Monoclinic RuPt2NiGe4 from first principles

The starting structure is that of NiGe (Pnma), with 1/2 of the Ni replaced by Pt and 1/4 of the Ni replaced by Ru in one ordered arrangement.

PBEsol: plane-wave DFT (GPAW), gave the structure
PET-OMat-S: machine-learned potential, relaxed for itself

Computing times, on virtual CPUs of a shared server
Method | k-points | One run
PBEsol (GPAW) | 7×11×7 | 2.2 min on 8 CPUs
PET-OMat-S | n/a | under 1 s on 1 CPU
One run is the wall time to compute the 8-atom cell from scratch, at fixed geometry with those k-points, plus any analysis of its bands, orbitals and charges, which differs between methods.

The density of states is a broadened average over interpolated bands, and can be 20% or more from the value at the Fermi level itself. The properties listed below are for a state with no moment on Ni.

The crystal is monoclinic (Pm). Its primitive cell in fractional coordinates:
a, b, c = 5.5, 3.577, 6.161 Å; α, β, γ = 90°, 90°, 90°
Ni 0.4981 0.5 0.2995
Ge 0.6819 0 0.0874
Ge 0.306 0.5 0.9149
Ge 0.1881 0 0.4209
Ge 0.8177 0.5 0.5801
Ru 0.0031 0 0.8061
Pt 0.5088 0 0.6929
Pt 0.9962 0.5 0.1982

Formation energy (eV/atom): PBEsol gives −0.424, PET-OMat-S gives −0.361
Volume per atom (Å³): PBEsol gives 15.15, PET-OMat-S gives 15.74
Bulk modulus (GPa): PET-OMat-S gives 145
Density of states at E_F (states/eV per atom): PBEsol gives 0.38

It has no band gap in PBEsol.

At 0 K, PET-OMat-S finds it unstable, with imaginary vibration in a supercell of 64 atoms (down to 28i cm⁻¹).